Relaxed structures: Hf2GaAs3

In Hf2GaAs3, one Ga atom in 8 was replaced by Al or Hg. All runs used one cell of 48 atoms, in which the atoms and the lattice relaxed.

Hf2GaAs3 (P-4m2), relaxed in PBEsol:
{"group": "P-4m2", "cell": {"a": 3.642, "c": 8.154}, "sites": [["As", "1b", 0.5, 0.5, 0], ["As", "2g", 0, 0.5, 0.3834], ["Ga", "1a", 0, 0, 0], ["Hf", "2g", 0, 0.5, 0.7293]]}

Al substituting for Ga in Hf2GaAs3 (P-4m2), 1 in 8, relaxed in r2SCAN:
{"group": "I-42m", "cell": {"a": 10.379, "c": 16.488}, "sites": [["Al", "2a", 0, 0, 0], ["As", "8f", 0, 0.2475, 0], ["As", "8g", 0, 0.2499, 0.5], ["As", "8i", 0.1248, 0.1248, 0.8094], ["As", "8i", 0.1252, 0.1252, 0.3094], ["As", "16j", 0.1244, 0.3749, 0.6914], ["Ga", "2b", 0, 0, 0.5], ["Ga", "4c", 0, 0.5, 0], ["Ga", "8i", 0.2498, 0.2498, 0.5004], ["Hf", "8i", 0.1249, 0.1249, 0.6362], ["Hf", "8i", 0.1262, 0.1262, 0.137], ["Hf", "16j", 0.1249, 0.375, 0.8642]]}

Al substituting for Ga in Hf2GaAs3 (P-4m2), 1 in 8, relaxed in PBEsol:
{"group": "I-42m", "cell": {"a": 10.302, "c": 16.314}, "sites": [["Al", "2a", 0, 0, 0], ["As", "8f", 0, 0.2479, 0], ["As", "8g", 0, 0.2499, 0.5], ["As", "8i", 0.1248, 0.1248, 0.8088], ["As", "8i", 0.1252, 0.1252, 0.3088], ["As", "16j", 0.1244, 0.3749, 0.692], ["Ga", "2b", 0, 0, 0.5], ["Ga", "4c", 0, 0.5, 0], ["Ga", "8i", 0.2498, 0.2498, 0.5004], ["Hf", "8i", 0.1249, 0.1249, 0.6355], ["Hf", "8i", 0.1262, 0.1262, 0.1363], ["Hf", "16j", 0.1249, 0.3749, 0.8649]]}

Hg substituting for Ga in Hf2GaAs3 (P-4m2), 1 in 8, relaxed in r2SCAN:
{"group": "I-42m", "cell": {"a": 10.44, "c": 16.444}, "sites": [["As", "8f", 0, 0.2579, 0], ["As", "8g", 0, 0.2494, 0.5], ["As", "8i", 0.1237, 0.1237, 0.8125], ["As", "8i", 0.1261, 0.1261, 0.3099], ["As", "16j", 0.1226, 0.3745, 0.6912], ["Ga", "2b", 0, 0, 0.5], ["Ga", "4c", 0, 0.5, 0], ["Ga", "8i", 0.2492, 0.2492, 0.5017], ["Hf", "8i", 0.124, 0.124, 0.6373], ["Hf", "8i", 0.1303, 0.1303, 0.14], ["Hf", "16j", 0.1248, 0.3742, 0.8642], ["Hg", "2a", 0, 0, 0]]}

Hg substituting for Ga in Hf2GaAs3 (P-4m2), 1 in 8, relaxed in PBEsol:
{"group": "I-42m", "cell": {"a": 10.356, "c": 16.281}, "sites": [["As", "8f", 0, 0.2572, 0], ["As", "8g", 0, 0.2494, 0.5], ["As", "8i", 0.1238, 0.1238, 0.8111], ["As", "8i", 0.1259, 0.1259, 0.3092], ["As", "16j", 0.1228, 0.3746, 0.6919], ["Ga", "2b", 0, 0, 0.5], ["Ga", "4c", 0, 0.5, 0], ["Ga", "8i", 0.2493, 0.2493, 0.5013], ["Hf", "8i", 0.1242, 0.1242, 0.6364], ["Hf", "8i", 0.1297, 0.1297, 0.1386], ["Hf", "16j", 0.125, 0.3742, 0.8648], ["Hg", "2a", 0, 0, 0]]}
